Relaxed structures: Cu2CdSiS4

Hydrostatic pressure was applied to Cu2CdSiS4. The atoms and the lattice relaxed at each pressure.

Cu2CdSiS4 (Pmn21), at 2.5 GPa, relaxed in HSE06 (VASP):
{"group": "Pmn2_1", "cell": {"a": 7.571, "b": 6.416, "c": 6.209}, "sites": [["Cd", "2a", 0, 0.6526, 0.5042], ["Cu", "4b", 0.2478, 0.8232, 0.9997], ["S", "2a", 0, 0.2928, 0.6658], ["S", "2a", 0, 0.6378, 0.098], ["S", "4b", 0.2235, 0.1607, 0.1323], ["Si", "2a", 0, 0.319, 0.0067]]}

Cu2CdSiS4 (Pmn21), at 2.5 GPa, relaxed in PBEsol (VASP):
{"group": "Pmn2_1", "cell": {"a": 7.485, "b": 6.324, "c": 6.151}, "sites": [["Cd", "2a", 0, 0.6514, 0.5023], ["Cu", "4b", 0.2482, 0.8245, 0.9993], ["S", "2a", 0, 0.2883, 0.6613], ["S", "2a", 0, 0.6461, 0.0963], ["S", "4b", 0.2263, 0.1571, 0.1364], ["Si", "2a", 0, 0.3197, 0.0072]]}

Cu2CdSiS4 (Pmn21), at 5 GPa, relaxed in HSE06 (VASP):
{"group": "Pmn2_1", "cell": {"a": 7.508, "b": 6.343, "c": 6.161}, "sites": [["Cd", "2a", 0, 0.6531, 0.5039], ["Cu", "4b", 0.2477, 0.8226, 0.9992], ["S", "2a", 0, 0.2915, 0.6652], ["S", "2a", 0, 0.6395, 0.0981], ["S", "4b", 0.224, 0.1597, 0.1331], ["Si", "2a", 0, 0.3188, 0.0068]]}

Cu2CdSiS4 (Pmn21), at 5 GPa, relaxed in PBEsol (VASP):
{"group": "Pmn2_1", "cell": {"a": 7.425, "b": 6.26, "c": 6.11}, "sites": [["Cd", "2a", 0, 0.6509, 0.5021], ["Cu", "4b", 0.2481, 0.8239, 0.9986], ["S", "2a", 0, 0.287, 0.6615], ["S", "2a", 0, 0.6473, 0.0968], ["S", "4b", 0.2269, 0.1567, 0.1369], ["Si", "2a", 0, 0.3197, 0.0074]]}

Cu2CdSiS4 (Pmn21), at 7.5 GPa, relaxed in HSE06 (VASP):
{"group": "Pmn2_1", "cell": {"a": 7.453, "b": 6.278, "c": 6.121}, "sites": [["Cd", "2a", 0, 0.6533, 0.5036], ["Cu", "4b", 0.2478, 0.8218, 0.9985], ["S", "2a", 0, 0.2903, 0.665], ["S", "2a", 0, 0.641, 0.0983], ["S", "4b", 0.2246, 0.1589, 0.1338], ["Si", "2a", 0, 0.3187, 0.007]]}

Cu2CdSiS4 (Pmn21), at 7.5 GPa, relaxed in PBEsol (VASP):
{"group": "Pmn2_1", "cell": {"a": 7.373, "b": 6.201, "c": 6.077}, "sites": [["Cd", "2a", 0, 0.6503, 0.5016], ["Cu", "4b", 0.2485, 0.8233, 0.9979], ["S", "2a", 0, 0.2857, 0.662], ["S", "2a", 0, 0.6487, 0.0972], ["S", "4b", 0.2275, 0.1564, 0.1372], ["Si", "2a", 0, 0.3199, 0.0078]]}
